Crystal record: ZrTaAg8 (C2/m)

ZrTaAg8 was derived from ZrAg4 (Immm) by replacing 50% of the Zr by Ti in an ordered pattern, then replacing Ti by Ta.

We optimised the atoms and lattice with plane-wave PBEsol in our DFT code, keeping the symmetry. For comparison we relaxed it with the hybrid HSE06 (our DFT code) and the machine-learned potential PET-MAD-S 1.6.

Computing times, on virtual CPUs of a shared AMD EPYC server
Method | k-points | One run
PBEsol (our DFT code) | 7×7×7 | 1.7 min on 1 CPU
MS-B86bl (VASP) | 7×7×7 | not given
r2SCAN (our DFT code) | 7×7×7 | 93 s on 1 CPU
HSE06 (our DFT code) | 7×7×7 | 68 s on 16 CPUs
PET-MAD-S 1.6 | n/a | under 1 s on 1 CPU
One run is the wall time to compute the 10-atom cell from scratch, at fixed geometry with those k-points, plus any analysis of its bands, orbitals and charges, which differs between methods.

HSE06 tends to make a metal's bands too wide and its moments too large, so a GGA is often nearer to measurement. The density of states is a broadened average over interpolated bands, and can be 20% or more from the value at the Fermi level itself.

The crystal is monoclinic (C2/m). Its primitive cell in JSON:
{"lattice_angstrom": [[2.8407, 4.2006, 0.0], [-2.8372, 4.1981, 0.0], [-1.4204, -2.1003, 7.1667]], "species": ["Ta", "Zr", "Ag", "Ag", "Ag", "Ag", "Ag", "Ag", "Ag", "Ag"], "fractional": [[0.0, 0.0, 0.0], [0.5, 0.5, 0.0], [0.7023, 0.5, 0.4046], [0.1975, 0.0, 0.3951], [0.8025, 0.0, 0.6049], [0.2977, 0.5, 0.5954], [0.8995, 0.5, 0.799], [0.3985, 0.0, 0.7969], [0.6015, 0.0, 0.2031], [0.1005, 0.5, 0.201]]}

Property | PBEsol | HSE06 | PET-MAD-S 1.6
Formation energy (eV/atom) | 0.074 | 0.146 | 0.097
Volume per atom (Å³) | 17.09 | 17.90 | 17.69
Bulk modulus (GPa) | 132 | n/a | 126
Density of states at E_F (states/eV per atom) | 0.44 | 0.36 | n/a
Shear modulus (GPa) | 41 | n/a | 38
Debye temperature from elasticity (K) | 251 | n/a | 244

It has no band gap in PBEsol. It has none in HSE06 either.

At 0 K, PBEsol finds no imaginary vibration at the zone centre. In PBEsol it is unstable against its elements.